Crystal record: Ta5WN3 (Cm)

Ta5WN3 was derived from Ta5NbN3 (Cm; itself made from Ta2N by substitution) by replacing Nb by W.

Method
The geometry is from r2SCAN (VASP, 520 eV cutoff) under symmetry constraints. Values from PBE (VASP) and the machine-learned potential MACE-MPA-0 follow a separate relaxation.

Computing times, on virtual CPUs of a shared server
Method | k-points | One run
r2SCAN (VASP) | 7×7×7 | not given
r2SCAN (GPAW) | 7×7×7 | 14 min on 8 CPUs
PBE (VASP) | 7×7×7 | not given
SCAN (VASP) | 7×7×7 | not given
MACE-MPA-0 | n/a | under 1 s on 1 CPU
One run is the wall time to compute the 9-atom cell from scratch, at fixed geometry with those k-points, plus any analysis of its bands, orbitals and charges, which differs between methods.

The density of states is a broadened average over interpolated bands, and can be 20% or more from the value at the Fermi level itself.

Properties
Property | r2SCAN | PBE | MACE-MPA-0
Formation energy (eV/atom) | −0.877 | −0.775 | −0.795
Volume per atom (Å³) | 13.15 | 13.31 | 13.38
Bulk modulus (GPa) | n/a | n/a | 298
Density of states at E_F (states/eV per atom) | 0.42 | 0.46 | n/a

It has no band gap in r2SCAN, and the states at the Fermi level are mainly Ta d and W d.

Stability
At 0 K, MACE-MPA-0 finds no imaginary vibration in a supercell of 72 atoms.

Structure
The crystal is monoclinic (Cm). Its primitive cell in POSCAR format:
Ta5WN3
1.0
2.6323 -4.5541 0.0075
2.6323 4.5541 0.0075
0.0141 0 4.9364
N W Ta
3 1 5
Direct
0.334 0.6653 0.4968
0.6653 0.334 0.4968
0.9997 0.9997 0.0053
0.6751 0.6751 0.2479
0.9987 0.3328 0.2468
0.3328 0.9987 0.2468
0.9944 0.6662 0.7526
0.3338 0.3338 0.7544
0.6662 0.9944 0.7526